Relaxed structures: ScNbC2

Films of ScNbC2 with (11-20) faces were cut to different thicknesses. Each has the bulk's composition, and bare surfaces. Indices refer to the conventional cell of the ordered crystal (R-3m). On the cubic axes of the simpler crystal in which Sc and Nb aren't told apart, (11-20) is of the type {110}. The in-plane lattice was held at the bulk's, and all atoms relaxed.

ScNbC2 (R-3m), relaxed in PBEsol (Quantum ESPRESSO):
{"group": "R-3m", "cell": {"a": 3.175, "c": 15.775}, "sites": [["C", "6c", 0, 0, 0.2456], ["Nb", "3b", 0, 0, 0.5], ["Sc", "3a", 0, 0, 0]]}

The (11-20) surface of ScNbC2 (R-3m), 4.8 Å film, relaxed in PBEsol (Quantum ESPRESSO):
12
Lattice="5.5686 -0.0005 0 -1.8099 5.1931 0 0 0 16.1712" pbc="T T F"
C 1.1 1.275 6.52
Sc -0.905 2.597 6.541
C 2.659 3.918 6.52
Nb 2.784 0 6.655
Sc 0 0 8.086
C 3.686 1.279 8.086
Nb 1.879 2.596 8.086
C 0.073 3.914 8.086
Nb 2.784 0 9.516
Sc -0.905 2.597 9.63
C 1.1 1.275 9.651
C 2.659 3.918 9.651

The (11-20) surface of ScNbC2 (R-3m), 6.3 Å film, relaxed in PBEsol (Quantum ESPRESSO):
16
Lattice="5.5686 -0.0005 0 -1.8099 5.1931 0 0 0 17.7568" pbc="T T F"
Sc -0.905 2.597 6.528
C 1.09 1.26 6.571
C 2.668 3.932 6.571
Nb 2.784 0 6.732
Nb 1.879 2.596 7.914
C 3.684 1.285 8.008
C 0.075 3.908 8.008
Sc 0 0 8.057
C 0.98 1.311 9.749
Sc -0.905 2.597 9.7
C 2.779 3.881 9.749
Nb 2.784 0 9.843
Nb 1.879 2.596 11.025
Sc 0 0 11.229
C 3.573 1.336 11.186
C 0.185 3.857 11.186

The (11-20) surface of ScNbC2 (R-3m), 7.9 Å film, relaxed in PBEsol (Quantum ESPRESSO):
20
Lattice="5.5686 -0.0005 0 -1.8099 5.1931 0 0 0 19.3424" pbc="T T F"
C 1.109 1.265 6.514
Sc -0.905 2.597 6.519
C 2.65 3.927 6.514
Nb 2.784 0 6.7
C 3.679 1.275 8.042
Nb 1.879 2.596 8.036
C 0.079 3.917 8.042
Sc 0 0 8.07
Nb 2.784 0 9.671
C 0.999 1.323 9.671
Sc -0.905 2.597 9.671
C 2.76 3.87 9.671
Sc 0 0 11.273
C 3.679 1.275 11.3
Nb 1.879 2.596 11.306
C 0.079 3.917 11.3
Nb 2.784 0 12.642
C 1.109 1.265 12.829
Sc -0.905 2.597 12.823
C 2.65 3.927 12.829

The (11-20) surface of ScNbC2 (R-3m), 9.5 Å film, relaxed in PBEsol (Quantum ESPRESSO):
24
Lattice="5.5686 -0.0005 0 -1.8099 5.1931 0 0 0 20.9279" pbc="T T F"
C 1.105 1.26 6.545
Sc -0.905 2.597 6.525
C 2.654 3.932 6.545
Nb 2.784 0 6.723
C 3.686 1.281 8.019
Nb 1.879 2.596 7.969
C 0.072 3.912 8.019
Sc 0 0 8.07
C 1.004 1.326 9.699
Sc -0.905 2.597 9.665
C 2.755 3.867 9.699
Nb 2.784 0 9.789
Nb 1.879 2.596 11.139
C 3.66 1.27 11.229
C 0.099 3.922 11.229
Sc 0 0 11.263
C 0.977 1.315 12.908
Sc -0.905 2.597 12.858
C 2.781 3.877 12.908
Nb 2.784 0 12.959
Nb 1.879 2.596 14.205
Sc 0 0 14.403
C 3.559 1.336 14.383
C 0.2 3.857 14.383
